Computed properties of Mg6CdZnO8 (C2/m)

The starting structure is that of Mg3ZnO4 (R-3m), with 1/2 of the Zn replaced by Cd in one ordered arrangement.

PBE: plane-wave DFT (VASP), gave the structure
MACE-MPA-0: machine-learned potential, relaxed for itself
r2SCAN: meta-GGA DFT (VASP), at the PBE geometry

Computing times, on virtual CPUs of a shared server
Method | k-points | One run
PBE (VASP) | 9×5×9 | 3.1 min on 6 CPUs
r2SCAN (VASP) | 9×5×9 | 4.8 min on 16 CPUs
MACE-MPA-0 | n/a | under 1 s on 1 CPU
One run is the wall time to compute the 16-atom cell from scratch, at fixed geometry with those k-points, plus any analysis of its bands, orbitals and charges, which differs between methods.

In PBE, the valence edge lies off the points of symmetry and was only roughly located, which at times puts the hole mass 10% or more off.

The crystal is monoclinic (C2/m). Its primitive cell in POSCAR format:
Mg6CdZnO8
1.0
0 3.056 0
-0.4816 0 5.2846
10.1007 -1.528 -0.0001
O Mg Zn Cd
8 6 1 1
Direct
0.3101 0.4349 0.6202
0.9322 0.3249 0.8643
0.5726 0.1999 0.1452
0.189 0.0601 0.3781
0.811 0.9399 0.6219
0.4274 0.8001 0.8548
0.0678 0.6751 0.1357
0.6899 0.5651 0.3798
0.1289 0.3768 0.2578
0.7497 0.2493 0.4994
0.3714 0.1263 0.7427
0.6286 0.8737 0.2573
0.2503 0.7507 0.5006
0.8711 0.6232 0.7422
0.5 0.5 0
0 0 0

Mg has 6 O at 2.08 to 2.17 Å; Zn has 6 O at 2.20 to 2.26 Å; Cd has 6 O at 2.30 to 2.31 Å.

Band gap (eV): PBE gives 2.57, r2SCAN gives 3.21
Formation energy (eV/atom): PBE gives −2.302, MACE-MPA-0 gives −2.418
Volume per atom (Å³): PBE gives 10.20, MACE-MPA-0 gives 10.21
Bulk modulus (GPa): MACE-MPA-0 gives 147
Harmonic-mean electron mass (m_e): PBE gives 0.329, r2SCAN gives 0.373
Harmonic-mean hole mass (m_e): PBE gives 1.07, r2SCAN gives 1.10

In PBE the gap is nearly direct; the valence edge is mainly O p.

At 0 K, MACE-MPA-0 finds no imaginary vibration in a supercell of 64 atoms.